Relaxed structures: TiFe4Ir

A uniaxial stress strained TiFe4Ir along [001]. Positive strain is tensile. The atoms and the rest of the lattice relaxed, so that the only stress is the imposed one.

TiFe4Ir (F-43m), spin-polarized, relaxed in rVV10 (our DFT code):
{"group": "F-43m", "cell": {"a": 6.713}, "sites": [["Fe", "16e", 0.1252, 0.1252, 0.3748], ["Ir", "4d", 0.25, 0.25, 0.75], ["Ti", "4a", 0, 0, 0]]}

TiFe4Ir (F-43m), spin-polarized, relaxed in r2SCAN (our DFT code) (doubtful):
{"group": "F-43m", "cell": {"a": 6.757}, "sites": [["Fe", "16e", 0.1247, 0.1247, 0.3753], ["Ir", "4d", 0.25, 0.25, 0.75], ["Ti", "4a", 0, 0, 0]]}

TiFe4Ir (F-43m), -2.4% uniaxial strain along [001], spin-polarized, relaxed in PBEsol (VASP) (doubtful):
{"group": "I-4m2", "cell": {"a": 4.691, "c": 6.421}, "sites": [["Fe", "8i", 0, 0.2502, 0.3743], ["Ir", "2d", 0, 0.5, 0.75], ["Ti", "2a", 0, 0, 0]]}

TiFe4Ir (F-43m), -2.4% uniaxial strain along [001], spin-polarized, relaxed in rVV10 (our DFT code):
{"group": "I-4m2", "cell": {"a": 4.787, "c": 6.551}, "sites": [["Fe", "8i", 0, 0.2502, 0.6256], ["Ir", "2c", 0, 0.5, 0.25], ["Ti", "2a", 0, 0, 0]]}

TiFe4Ir (F-43m), -2.4% uniaxial strain along [001], spin-polarized, relaxed in r2SCAN (our DFT code) (doubtful):
{"group": "I-4m2", "cell": {"a": 4.817, "c": 6.595}, "sites": [["Fe", "8i", 0, 0.2495, 0.3753], ["Ir", "2d", 0, 0.5, 0.75], ["Ti", "2a", 0, 0, 0]]}

TiFe4Ir (F-43m), -1.2% uniaxial strain along [001], spin-polarized, relaxed in PBEsol (VASP):
{"group": "I-4m2", "cell": {"a": 4.671, "c": 6.5}, "sites": [["Fe", "8i", 0, 0.2505, 0.3745], ["Ir", "2d", 0, 0.5, 0.75], ["Ti", "2a", 0, 0, 0]]}

TiFe4Ir (F-43m), -1.2% uniaxial strain along [001], spin-polarized, relaxed in rVV10 (our DFT code):
{"group": "I-4m2", "cell": {"a": 4.766, "c": 6.632}, "sites": [["Fe", "8i", 0, 0.2503, 0.3746], ["Ir", "2d", 0, 0.5, 0.75], ["Ti", "2a", 0, 0, 0]]}

TiFe4Ir (F-43m), -1.2% uniaxial strain along [001], spin-polarized, relaxed in r2SCAN (our DFT code) (doubtful):
{"group": "I-4m2", "cell": {"a": 4.797, "c": 6.676}, "sites": [["Fe", "8i", 0, 0.2494, 0.3753], ["Ir", "2d", 0, 0.5, 0.75], ["Ti", "2a", 0, 0, 0]]}

TiFe4Ir (F-43m), +1.2% uniaxial strain along [001], spin-polarized, relaxed in PBEsol (VASP):
{"group": "I-4m2", "cell": {"a": 4.634, "c": 6.658}, "sites": [["Fe", "8i", 0, 0.2509, 0.3748], ["Ir", "2d", 0, 0.5, 0.75], ["Ti", "2a", 0, 0, 0]]}

TiFe4Ir (F-43m), +1.2% uniaxial strain along [001], spin-polarized, relaxed in rVV10 (our DFT code):
{"group": "I-4m2", "cell": {"a": 4.728, "c": 6.793}, "sites": [["Fe", "8i", 0, 0.2506, 0.3749], ["Ir", "2d", 0, 0.5, 0.75], ["Ti", "2a", 0, 0, 0]]}

TiFe4Ir (F-43m), +1.2% uniaxial strain along [001], spin-polarized, relaxed in r2SCAN (our DFT code) (doubtful):
{"group": "I-4m2", "cell": {"a": 4.759, "c": 6.838}, "sites": [["Fe", "8i", 0, 0.2494, 0.3753], ["Ir", "2d", 0, 0.5, 0.75], ["Ti", "2a", 0, 0, 0]]}

TiFe4Ir (F-43m), +2.4% uniaxial strain along [001], spin-polarized, relaxed in PBEsol (VASP) (doubtful):
{"group": "I-4m2", "cell": {"a": 4.617, "c": 6.737}, "sites": [["Fe", "8i", 0, 0.251, 0.3749], ["Ir", "2d", 0, 0.5, 0.75], ["Ti", "2a", 0, 0, 0]]}

TiFe4Ir (F-43m), +2.4% uniaxial strain along [001], spin-polarized, relaxed in rVV10 (our DFT code):
{"group": "I-4m2", "cell": {"a": 4.711, "c": 6.874}, "sites": [["Fe", "8i", 0, 0.2507, 0.375], ["Ir", "2d", 0, 0.5, 0.75], ["Ti", "2a", 0, 0, 0]]}

TiFe4Ir (F-43m), +2.4% uniaxial strain along [001], spin-polarized, relaxed in r2SCAN (our DFT code) (doubtful):
{"group": "I-4m2", "cell": {"a": 4.742, "c": 6.919}, "sites": [["Fe", "8i", 0, 0.2494, 0.3752], ["Ir", "2d", 0, 0.5, 0.75], ["Ti", "2a", 0, 0, 0]]}

TiFe4Ir (F-43m), +2.4% uniaxial strain along [001], other dimensions held, spin-polarized, relaxed in PBEsol (VASP):
{"group": "I-4m2", "cell": {"a": 4.652, "c": 6.737}, "sites": [["Fe", "8i", 0, 0.2509, 0.3749], ["Ir", "2d", 0, 0.5, 0.75], ["Ti", "2a", 0, 0, 0]]}

TiFe4Ir (F-43m), +2.4% uniaxial strain along [001], other dimensions held, spin-polarized, relaxed in rVV10 (our DFT code):
{"group": "I-4m2", "cell": {"a": 4.746, "c": 6.874}, "sites": [["Fe", "8i", 0, 0.2505, 0.375], ["Ir", "2d", 0, 0.5, 0.75], ["Ti", "2a", 0, 0, 0]]}

TiFe4Ir (F-43m), +2.4% uniaxial strain along [001], other dimensions held, spin-polarized, relaxed in r2SCAN (our DFT code) (doubtful):
{"group": "I-4m2", "cell": {"a": 4.778, "c": 6.919}, "sites": [["Fe", "8i", 0, 0.2494, 0.3752], ["Ir", "2d", 0, 0.5, 0.75], ["Ti", "2a", 0, 0, 0]]}
